Relaxed structures: Li3TaO4

One point defect at a time was put into Li3TaO4: Li vacancy (site 1 of 6); Li vacancy (site 4 of 6); Li vacancy (site 6 of 6). The perfect cell has 48 atoms. Its lattice was held, and the atoms relaxed.

Li3TaO4 (P2/c), relaxed in r2SCAN:
{"group": "P2/c", "cell": {"a": 6.007, "b": 5.984, "c": 12.77, "beta": 103.52}, "sites": [["Li", "2e", 0, 0.1669, 0.75], ["Li", "2e", 0, 0.3909, 0.25], ["Li", "2f", 0.5, 0.12, 0.75], ["Li", "4g", 0.1248, 0.3747, 0.5828], ["Li", "4g", 0.1738, 0.1233, 0.0915], ["Li", "4g", 0.3249, 0.3751, 0.9246], ["O", "4g", 0.0928, 0.114, 0.9119], ["O", "4g", 0.0964, 0.3607, 0.4207], ["O", "4g", 0.2595, 0.3864, 0.7451], ["O", "4g", 0.2711, 0.1389, 0.2583], ["O", "4g", 0.4291, 0.1121, 0.5747], ["O", "4g", 0.4353, 0.3587, 0.0918], ["Ta", "2f", 0.5, 0.4097, 0.25], ["Ta", "4g", 0.3008, 0.1227, 0.4164]]}

A neutral Li vacancy (site 1 of 6) in Li3TaO4 (P2/c), 48-atom cell, spin-polarized, relaxed in r2SCAN:
47
Lattice="0 -5.9839 0 -6.0073 0 -0.0023 2.9898 0 -12.4152" pbc="T T T"
O -0.477 -5.239 -11.488
Li 0.769 -3.678 -11.525
O 2.167 -2.208 -11.459
Li -2.466 -3.569 -11.407
Ta 0.882 -0.88 -11.396
O 2.038 -5.243 -11.346
O -0.62 -2.209 -11.291
Li -0.801 -5.282 -9.392
O -2.201 -3.674 -9.408
O 0.645 -0.854 -9.428
Li 2.212 -4.989 -9.312
Ta -0.783 -2.442 -9.285
Li -3.754 -2.324 -9.3
O 0.654 -3.66 -9.216
O -2.148 -0.84 -9.155
O -3.701 -5.3 -7.286
O -0.847 -2.171 -7.326
Li 0.72 -0.736 -7.333
Li 0.973 -3.734 -7.231
O -3.7 -2.161 -7.175
Ta -2.464 -0.73 -7.228
O -0.864 -5.318 -7.117
Li -2.347 -3.741 -7.114
Li -0.677 -2.248 -5.265
O -2.153 -0.674 -5.255
Ta -0.562 -5.254 -5.162
O 0.681 -3.828 -5.206
Li -4.008 -2.251 -5.174
Li -3.745 -5.238 -5.073
O -2.173 -3.842 -5.06
O 0.679 -0.684 -5.107
O -0.856 -5.152 -3.197
O -3.685 -2.318 -3.16
Li -5.251 -3.651 -3.115
Ta -2.242 -3.527 -3.096
Li -5.252 -1 -3.124
Li -2.252 -0.721 -3.12
O -3.658 -5.151 -2.989
O -0.812 -2.31 -3.043
O -2.326 -3.847 -1.154
Li -0.767 -5.245 -1.125
O -5.189 -0.673 -1.148
Ta -3.946 -5.276 -1.046
O -5.175 -3.839 -0.95
Li -3.863 -2.242 -0.965
Li -0.465 -2.209 -1.037
O -2.373 -0.714 -0.94

A neutral Li vacancy (site 1 of 6) in Li3TaO4 (P2/c), 48-atom cell, spin-polarized, relaxed in PBEsol:
47
Lattice="0 -5.9725 0 -5.9956 0 -0.0028 2.9828 0 -12.4104" pbc="T T T"
O -0.594 -5.272 -11.487
Li 0.775 -3.717 -11.492
Li -2.534 -3.727 -11.392
O 2.149 -2.203 -11.446
Ta 0.967 -0.742 -11.381
O 2.119 -5.222 -11.323
O -0.592 -2.187 -11.291
Li -0.827 -5.261 -9.421
O -2.2 -3.656 -9.388
O 0.65 -0.816 -9.422
Li 2.229 -4.99 -9.309
Ta -0.785 -2.41 -9.343
Li -3.752 -2.315 -9.32
O 0.65 -3.647 -9.225
O -2.142 -0.832 -9.158
O -3.686 -5.292 -7.284
O -0.833 -2.145 -7.34
Li 0.717 -0.731 -7.342
Li -2.323 -3.736 -7.153
Li 0.954 -3.722 -7.24
O -3.692 -2.164 -7.178
Ta -2.445 -0.741 -7.22
O -0.86 -5.299 -7.115
O -2.145 -0.681 -5.253
Ta -0.565 -5.236 -5.158
O 0.68 -3.811 -5.208
Li -3.996 -2.25 -5.174
Li -0.682 -2.241 -5.249
Li -3.737 -5.232 -5.071
O -2.172 -3.839 -5.063
O 0.679 -0.681 -5.107
O -0.853 -5.144 -3.195
O -3.686 -2.307 -3.168
Li -5.248 -3.652 -3.085
Ta -2.259 -3.532 -3.088
Li -5.239 -1.001 -3.123
Li -2.247 -0.723 -3.089
O -3.639 -5.146 -2.991
O -0.82 -2.312 -3.041
O -5.183 -0.692 -1.175
Li -0.763 -5.228 -1.129
O -2.333 -3.833 -1.142
Ta -3.953 -5.274 -1.014
O -5.18 -3.828 -0.978
Li -0.478 -2.219 -1.026
Li -3.842 -2.242 -0.9
O -2.341 -0.675 -0.933

A neutral Li vacancy (site 4 of 6) in Li3TaO4 (P2/c), 48-atom cell, spin-polarized, relaxed in r2SCAN:
47
Lattice="0 -5.9839 0 -6.0073 0 -0.0023 2.9898 0 -12.4152" pbc="T T T"
O -0.674 -5.314 -11.493
Li 0.816 -3.735 -11.474
Li -2.524 -3.745 -11.367
O 2.184 -2.159 -11.43
Ta 0.938 -0.743 -11.391
O 2.165 -5.301 -11.316
O -0.678 -2.14 -11.276
Li -2.247 -0.733 -11.262
O -2.19 -3.669 -9.368
O 0.637 -0.828 -9.417
Li -0.761 -5.263 -9.313
Li 2.242 -4.997 -9.311
O 0.668 -3.669 -9.257
Ta -0.761 -2.444 -9.313
Li 2.242 -2.338 -9.311
O -2.16 -0.828 -9.208
Li 0.724 -0.733 -7.363
O -3.688 -5.301 -7.309
Li 1.002 -3.745 -7.259
O -0.844 -2.14 -7.349
Li -2.339 -3.735 -7.151
O -3.706 -2.159 -7.195
Ta -2.461 -0.743 -7.234
O -0.849 -5.314 -7.132
O 0.683 -3.827 -5.284
O -2.154 -0.661 -5.296
Ta -0.555 -5.214 -5.187
Li -4.052 -2.278 -5.154
Li -0.673 -2.236 -5.249
Li -3.74 -5.242 -5.058
O -2.149 -3.81 -5.067
O 0.67 -0.658 -5.06
O -1.004 -5.203 -3.19
O -3.647 -2.243 -3.177
Ta -2.256 -3.454 -3.105
Li 0.747 -1.215 -3.104
Li -2.256 -0.774 -3.105
O -3.508 -5.203 -3.02
O -0.866 -2.243 -3.033
Li -0.772 -5.242 -1.152
O -2.364 -3.81 -1.143
Li -0.46 -2.278 -1.056
O -5.182 -0.658 -1.15
Ta -3.958 -5.214 -1.023
Li -3.839 -2.236 -0.961
O -5.196 -3.827 -0.926
O -2.359 -0.661 -0.914

A neutral Li vacancy (site 6 of 6) in Li3TaO4 (P2/c), 48-atom cell, spin-polarized, relaxed in r2SCAN:
47
Lattice="0 -5.9839 0 -6.0073 0 -0.0023 2.9898 0 -12.4152" pbc="T T T"
O -0.657 -5.322 -11.537
Li 0.805 -3.74 -11.491
O 2.152 -2.144 -11.456
Li -2.52 -3.735 -11.4
Ta 0.9 -0.714 -11.367
O 2.155 -5.298 -11.308
O -0.687 -2.164 -11.269
Li -2.232 -0.679 -11.208
O -2.259 -3.639 -9.388
O 0.678 -0.929 -9.407
Li 2.242 -4.955 -9.311
Ta -0.761 -2.506 -9.313
Li 2.242 -2.305 -9.311
O 0.736 -3.639 -9.237
O -2.201 -0.929 -9.218
O -0.835 -2.164 -7.357
Li 0.709 -0.679 -7.417
O -3.678 -5.298 -7.318
Ta -2.423 -0.714 -7.259
Li 0.997 -3.735 -7.225
O -3.675 -2.144 -7.169
O -0.866 -5.322 -7.088
Li -2.328 -3.74 -7.134
Li -0.672 -2.249 -5.282
O -2.155 -0.682 -5.273
Ta -0.552 -5.259 -5.15
O 0.686 -3.829 -5.21
Li -3.997 -2.219 -5.184
Li -3.733 -5.252 -5.07
O -2.167 -3.84 -5.063
O 0.683 -0.687 -5.091
O -0.864 -5.152 -3.191
O -3.688 -2.31 -3.167
Li 0.747 -3.635 -3.104
Ta -2.256 -3.527 -3.105
Li 0.747 -1.021 -3.104
Li -2.256 -0.72 -3.105
O -3.649 -5.152 -3.019
O -0.825 -2.31 -3.043
Ta -3.96 -5.259 -1.06
Li -0.779 -5.252 -1.14
O -2.345 -3.84 -1.147
O -5.196 -0.687 -1.119
O -5.198 -3.829 -0.999
Li -0.515 -2.219 -1.026
Li -3.84 -2.249 -0.928
O -2.358 -0.682 -0.937

A neutral Li vacancy (site 6 of 6) in Li3TaO4 (P2/c), 48-atom cell, spin-polarized, relaxed in PBEsol:
47
Lattice="0 -5.9725 0 -5.9956 0 -0.0028 2.9828 0 -12.4104" pbc="T T T"
O -0.656 -5.307 -11.531
Li 0.798 -3.733 -11.467
O 2.148 -2.143 -11.455
Li -2.502 -3.727 -11.391
O 2.155 -5.283 -11.311
O -0.691 -2.156 -11.269
Ta 0.892 -0.712 -11.347
Li -2.231 -0.68 -11.207
O -2.252 -3.635 -9.38
O 0.678 -0.914 -9.404
Li 2.237 -4.947 -9.308
Ta -0.761 -2.496 -9.309
Li 2.237 -2.291 -9.308
O 0.73 -3.635 -9.239
O -2.199 -0.914 -9.214
Li 0.71 -0.68 -7.411
O -3.677 -5.283 -7.308
O -0.83 -2.156 -7.35
Ta -2.414 -0.712 -7.271
Li -2.319 -3.733 -7.151
Li 0.98 -3.727 -7.228
O -3.67 -2.143 -7.163
O -0.865 -5.307 -7.087
Li -0.678 -2.245 -5.275
O -2.15 -0.683 -5.271
O 0.682 -3.82 -5.206
Li -3.979 -2.217 -5.185
Ta -0.558 -5.253 -5.148
Li -3.729 -5.243 -5.088
O -2.166 -3.834 -5.063
O 0.685 -0.69 -5.092
O -0.861 -5.147 -3.185
O -3.682 -2.304 -3.162
Li 0.746 -3.638 -3.103
Ta -2.252 -3.529 -3.104
Li 0.746 -1.009 -3.103
Li -2.252 -0.727 -3.104
O -3.643 -5.147 -3.023
O -0.822 -2.304 -3.046
Ta -3.946 -5.253 -1.06
Li -0.776 -5.243 -1.12
O -2.338 -3.834 -1.145
O -5.189 -0.69 -1.116
O -5.186 -3.82 -1.002
Li -0.525 -2.217 -1.023
Li -3.826 -2.245 -0.933
O -2.354 -0.683 -0.937
